Cd3HgSn4Se4 (P3m1)

This crystal was modelled from HgSnSe (P3m1) by replacing 75% of the Hg by Cd in an ordered pattern.

Method
The geometry is from PBEsol (our DFT code, 420 eV cutoff) under symmetry constraints. Values from the machine-learned potential MACE-MPA-0, r2SCAN (our DFT code) and the hybrid HSE06 (our DFT code) follow a separate relaxation.

Computing times, on virtual CPUs of a shared AMD EPYC server
Method | k-points | One run
PBEsol (our DFT code) | 6×5×5 | 80 s on 1 CPU
r2SCAN (our DFT code) | 6×5×5 | 78 s on 1 CPU
HSE06 (our DFT code) | 6×5×5 | 67 s on 12 CPUs
HSE06 (VASP) | 3×3×3 | not given
MACE-MPA-0 | n/a | under 1 s on 1 CPU
One run is the wall time to compute the 12-atom cell from scratch, at fixed geometry with those k-points, plus any analysis of its bands, orbitals and charges, which differs between methods.

Spin-orbit coupling is left out of the properties listed below, though the crystal holds Hg. The density of states is a broadened average over interpolated bands, and can be 20% or more from the value at the Fermi level itself. A review of the runs doubts the formation energy, band gap and volume per atom from r2SCAN (our DFT code) and HSE06 (our DFT code), as this method may have relaxed the cell to another structure than the given one.

Structure
data_Cd3HgSn4Se4
_symmetry_space_group_name_H-M 'P3m1'
_symmetry_Int_Tables_number 156
_cell_length_a 8.022
_cell_length_b 8.022
_cell_length_c 5.435
_cell_angle_alpha 90
_cell_angle_beta 90
_cell_angle_gamma 120
loop_
_atom_site_label
_atom_site_fract_x
_atom_site_fract_y
_atom_site_fract_z
Se1 0 0 0.6561
Se2 0.0054 0.5027 0.6588
Sn1 0.3174 0.1587 0.329
Sn2 0.3333 0.6667 0.3543
Cd1 0.1712 0.3424 0.9656
Hg1 0.6667 0.3333 0.9976

Properties
Property | Method and value
Band gap (eV) | PBEsol gives 0.00, r2SCAN gives 0.23
Formation energy (eV/atom) | PBEsol gives −0.219, MACE-MPA-0 gives −0.217, r2SCAN gives −0.229, HSE06 gives −0.215
Volume per atom (Å³) | PBEsol gives 25.24, MACE-MPA-0 gives 27.83, r2SCAN gives 28.55, HSE06 gives 29.44
Bulk modulus (GPa) | r2SCAN gives 12
Density of states within 0.4 eV of E_F (states/eV per atom) | PBEsol gives 0.33
Shear modulus (GPa) | r2SCAN gives 9

It has no band gap in PBEsol. GAM in the program VASP has no result, as it relaxes the crystal to another structure.

Stability
At 0 K, PBEsol finds no imaginary vibration at the zone centre, though MACE-MPA-0 finds a vibration that is very soft or unstable.